Relaxed structures: Nb3Sn

In Nb3Sn, a fraction x of the Sn atoms was replaced by Pb. Every composition used one cell of 8 atoms with 2 of these sites, and the atoms and the lattice relaxed.

Nb6SnPb (Pm-3), relaxed in PBEsol (VASP):
{"group": "Pm-3", "cell": {"a": 5.28}, "sites": [["Nb", "6f", 0, 0.5, 0.2552], ["Pb", "1a", 0, 0, 0], ["Sn", "1b", 0.5, 0.5, 0.5]]}

Nb3Pb (Pm-3n), relaxed in PBEsol (VASP):
{"group": "Pm-3n", "cell": {"a": 5.303}, "sites": [["Nb", "6c", 0, 0.5, 0.25], ["Pb", "2a", 0, 0, 0]]}
